Tetragonal Ca2Pb3SnSb2 from first principles

This crystal was modelled from Ca2Pb3Sn3 (P-4m2; itself made from CaSn3 by substitution) by replacing 66.7% of the Sn by Sb in an ordered pattern.

How was it computed?
PBE: plane-wave DFT (VASP), gave the structure
PET-OMat-S: machine-learned potential, relaxed for itself

Computing times, on virtual CPUs of a shared server
Method | k-points | One run
PBE (VASP) | 8×8×4 | 3.3 min on 2 CPUs
r2SCAN (VASP) | 8×8×4 | 4.1 min on 4 CPUs
PET-OMat-S | n/a | under 1 s on 1 CPU
One run is the wall time to compute the 8-atom cell from scratch, at fixed geometry with those k-points, plus any analysis of its bands, orbitals and charges, which differs between methods.

The density of states is a broadened average over interpolated bands, and can be 20% or more from the value at the Fermi level itself.

Where are the atoms?
The crystal is tetragonal (P-4m2). Its primitive cell in POSCAR format:
Ca2Pb3SnSb2
1.0
4.9498 0 0
0 4.9498 0
0 0 9.5435
Ca Sn Sb Pb
2 1 2 3
Direct
0 0 0
0 0 0.5
0.5 0.5 0
0.5 0 0.2474
0 0.5 0.7526
0 0.5 0.2453
0.5 0.5 0.5
0.5 0 0.7547

What does the calculation predict?
Property | PBE | PET-OMat-S
Formation energy (eV/atom) | −0.366 | −0.360
Volume per atom (Å³) | 29.23 | 29.35
Bulk modulus (GPa) | n/a | 38
Density of states within 0.4 eV of E_F (states/eV per atom) | 0.54 | n/a

It has no band gap in PBE.

What is known of its stability?
At 0 K, PET-OMat-S finds no imaginary vibration in a supercell of 32 atoms.